Relaxed structures: ZrSe2

In ZrSe2, one Se atom in 16 (site 2 of 2) was replaced by S, Sb or Te. All runs used one cell of 24 atoms, in which the atoms and the lattice relaxed.

ZrSe2 (P63mc), relaxed in rev-vdW-DF2 (VASP):
{"group": "P6_3mc", "cell": {"a": 3.778, "c": 12.46}, "sites": [["Se", "2a", 0, 0, 0.1275], ["Se", "2b", "1/3", "2/3", 0.8727], ["Zr", "2b", "1/3", "2/3", 0.4999]]}

ZrSe2 (P63mc), relaxed in vdW-DF3-opt2 (Quantum ESPRESSO):
{"group": "P6_3mc", "cell": {"a": 3.773, "c": 12.432}, "sites": [["Se", "2a", 0, 0, 0.3724], ["Se", "2b", "1/3", "2/3", 0.1273], ["Zr", "2b", "1/3", "2/3", 0.5002]]}

S substituting for Se (site 2 of 2) in ZrSe2 (P63mc), 1 in 16, relaxed in r2SCAN+D3(BJ) (VASP):
{"group": "P3m1", "cell": {"a": 7.57, "c": 12.46}, "sites": [["S", "1c", "2/3", "1/3", 0.6124], ["Se", "1a", 0, 0, 0.3768], ["Se", "1b", "1/3", "2/3", 0.8744], ["Se", "1c", "2/3", "1/3", 0.1257], ["Se", "3d", 0.0008, 0.5004, 0.3754], ["Se", "3d", 0.1664, 0.3329, 0.1254], ["Se", "3d", 0.1667, 0.3334, 0.6272], ["Se", "3d", 0.3339, 0.167, 0.8739], ["Zr", "1a", 0, 0, 0.9991], ["Zr", "1b", "1/3", "2/3", 0.5004], ["Zr", "3d", 0.3358, 0.1679, 0.5023], ["Zr", "3d", 0.5, 0, 0.9998]]}

S substituting for Se (site 2 of 2) in ZrSe2 (P63mc), 1 in 16, relaxed in rev-vdW-DF2 (VASP):
{"group": "P3m1", "cell": {"a": 7.54, "c": 12.429}, "sites": [["S", "1c", "2/3", "1/3", 0.614], ["Se", "1a", 0, 0, 0.3743], ["Se", "1b", "1/3", "2/3", 0.8723], ["Se", "1c", "2/3", "1/3", 0.1282], ["Se", "3d", 0.0009, 0.5004, 0.3731], ["Se", "3d", 0.1664, 0.3329, 0.1277], ["Se", "3d", 0.1666, 0.3333, 0.6295], ["Se", "3d", 0.334, 0.167, 0.8718], ["Zr", "1a", 0, 0, 0.9992], ["Zr", "1b", "1/3", "2/3", 0.5002], ["Zr", "3d", 0.3358, 0.1679, 0.5023], ["Zr", "3d", 0.5, 0, 0.9998]]}

S substituting for Se (site 2 of 2) in ZrSe2 (P63mc), 1 in 16, relaxed in HSE06+D3(BJ) (VASP):
{"group": "P3m1", "cell": {"a": 7.437, "c": 12.013}, "sites": [["S", "1b", "1/3", "2/3", 0.6183], ["Se", "1a", 0, 0, 0.3716], ["Se", "1b", "1/3", "2/3", 0.1313], ["Se", "1c", "2/3", "1/3", 0.869], ["Se", "3d", 0.1671, 0.3343, 0.8683], ["Se", "3d", 0.3327, 0.1663, 0.1308], ["Se", "3d", 0.3338, 0.1669, 0.6326], ["Se", "3d", 0.5001, 0.0003, 0.3699], ["Zr", "1a", 0, 0, 0.9987], ["Zr", "1c", "2/3", "1/3", 0.5002], ["Zr", "3d", 0.1679, 0.3359, 0.5024], ["Zr", "3d", 0.5, 0, 0.9998]]}

Sb substituting for Se (site 2 of 2) in ZrSe2 (P63mc), 1 in 16, spin-polarized, relaxed in r2SCAN+D3(BJ) (VASP):
{"group": "P3m1", "cell": {"a": 7.567, "c": 12.598}, "sites": [["Sb", "1b", "1/3", "2/3", 0.351], ["Se", "1a", 0, 0, 0.1229], ["Se", "1b", "1/3", "2/3", 0.874], ["Se", "1c", "2/3", "1/3", 0.6301], ["Se", "3d", 0.0016, 0.5008, 0.1234], ["Se", "3d", 0.1658, 0.3316, 0.6275], ["Se", "3d", 0.3337, 0.1669, 0.3771], ["Se", "3d", 0.3346, 0.1673, 0.8743], ["Zr", "1a", 0, 0, 0.4994], ["Zr", "1c", "2/3", "1/3", 0.0007], ["Zr", "3d", 0.1665, 0.333, 0.9981], ["Zr", "3d", 0.501, 0.002, 0.5068]]}

Sb substituting for Se (site 2 of 2) in ZrSe2 (P63mc), 1 in 16, spin-polarized, relaxed in rev-vdW-DF2 (VASP):
{"group": "P3m1", "cell": {"a": 7.53, "c": 12.553}, "sites": [["Sb", "1c", "2/3", "1/3", 0.6519], ["Se", "1a", 0, 0, 0.3678], ["Se", "1b", "1/3", "2/3", 0.8746], ["Se", "1c", "2/3", "1/3", 0.1285], ["Se", "3d", 0.0016, 0.5008, 0.3705], ["Se", "3d", 0.1654, 0.3309, 0.1278], ["Se", "3d", 0.1665, 0.3331, 0.6259], ["Se", "3d", 0.3365, 0.1683, 0.8735], ["Zr", "1a", 0, 0, 0.9973], ["Zr", "1b", "1/3", "2/3", 0.5005], ["Zr", "3d", 0.0005, 0.5003, 0.002], ["Zr", "3d", 0.3309, 0.1654, 0.4937]]}

Sb substituting for Se (site 2 of 2) in ZrSe2 (P63mc), 1 in 16, spin-polarized, relaxed in HSE06+D3(BJ) (VASP):
{"group": "P3m1", "cell": {"a": 7.43, "c": 12.108}, "sites": [["Sb", "1c", "2/3", "1/3", 0.3467], ["Se", "1a", 0, 0, 0.1284], ["Se", "1b", "1/3", "2/3", 0.6349], ["Se", "1c", "2/3", "1/3", 0.8682], ["Se", "3d", 0.1667, 0.3334, 0.3709], ["Se", "3d", 0.168, 0.3361, 0.8691], ["Se", "3d", 0.3314, 0.1657, 0.6327], ["Se", "3d", 0.5018, 0.0037, 0.1299], ["Zr", "1a", 0, 0, 0.4994], ["Zr", "1b", "1/3", "2/3", 0.0025], ["Zr", "3d", 0.0021, 0.501, 0.5058], ["Zr", "3d", 0.333, 0.1665, 0.998]]}

Te substituting for Se (site 2 of 2) in ZrSe2 (P63mc), 1 in 16, relaxed in r2SCAN+D3(BJ) (VASP):
{"group": "P3m1", "cell": {"a": 7.61, "c": 12.614}, "sites": [["Se", "1a", 0, 0, 0.3712], ["Se", "1b", "1/3", "2/3", 0.878], ["Se", "1c", "2/3", "1/3", 0.1252], ["Se", "3d", 0.1668, 0.3336, 0.6197], ["Se", "3d", 0.1671, 0.3343, 0.1261], ["Se", "3d", 0.332, 0.166, 0.8792], ["Se", "3d", 0.5006, 0.0011, 0.3733], ["Te", "1c", "2/3", "1/3", 0.6421], ["Zr", "1a", 0, 0, 0.0033], ["Zr", "1b", "1/3", "2/3", 0.4977], ["Zr", "3d", 0.0001, 0.5001, 0.0019], ["Zr", "3d", 0.3298, 0.1649, 0.4943]]}

Te substituting for Se (site 2 of 2) in ZrSe2 (P63mc), 1 in 16, relaxed in rev-vdW-DF2 (VASP):
{"group": "P3m1", "cell": {"a": 7.574, "c": 12.582}, "sites": [["Se", "1a", 0, 0, 0.1243], ["Se", "1b", "1/3", "2/3", 0.8725], ["Se", "1c", "2/3", "1/3", 0.6304], ["Se", "3d", 0.1679, 0.3357, 0.6293], ["Se", "3d", 0.3316, 0.1658, 0.378], ["Se", "3d", 0.3327, 0.1663, 0.8715], ["Se", "3d", 0.5005, 0.001, 0.1232], ["Te", "1b", "1/3", "2/3", 0.355], ["Zr", "1a", 0, 0, 0.5033], ["Zr", "1c", "2/3", "1/3", 0.9974], ["Zr", "3d", 0.1665, 0.3331, 0.998], ["Zr", "3d", 0.5018, 0.0036, 0.5055]]}

Te substituting for Se (site 2 of 2) in ZrSe2 (P63mc), 1 in 16, relaxed in vdW-DF3-opt2 (Quantum ESPRESSO):
{"group": "P3m1", "cell": {"a": 7.564, "c": 12.557}, "sites": [["Se", "1a", 0, 0, 0.3698], ["Se", "1b", "1/3", "2/3", 0.1274], ["Se", "1c", "2/3", "1/3", 0.8755], ["Se", "3d", 0.0024, 0.5012, 0.3708], ["Se", "3d", 0.1661, 0.3323, 0.8766], ["Se", "3d", 0.3341, 0.167, 0.1284], ["Se", "3d", 0.335, 0.1675, 0.6222], ["Te", "1b", "1/3", "2/3", 0.6452], ["Zr", "1a", 0, 0, 0.0027], ["Zr", "1c", "2/3", "1/3", 0.4969], ["Zr", "3d", 0.1649, 0.3297, 0.4946], ["Zr", "3d", 0.5001, 0.0002, 0.0018]]}

Te substituting for Se (site 2 of 2) in ZrSe2 (P63mc), 1 in 16, relaxed in HSE06+D3(BJ) (VASP):
{"group": "P3m1", "cell": {"a": 7.47, "c": 12.135}, "sites": [["Se", "1a", 0, 0, 0.1285], ["Se", "1b", "1/3", "2/3", 0.8694], ["Se", "1c", "2/3", "1/3", 0.6348], ["Se", "3d", 0.1665, 0.333, 0.6319], ["Se", "3d", 0.332, 0.166, 0.8685], ["Se", "3d", 0.3343, 0.1671, 0.3736], ["Se", "3d", 0.5009, 0.0018, 0.127], ["Te", "1b", "1/3", "2/3", 0.353], ["Zr", "1a", 0, 0, 0.5012], ["Zr", "1c", "2/3", "1/3", 0.9964], ["Zr", "3d", 0.1666, 0.3333, 0.9987], ["Zr", "3d", 0.5018, 0.0036, 0.5056]]}
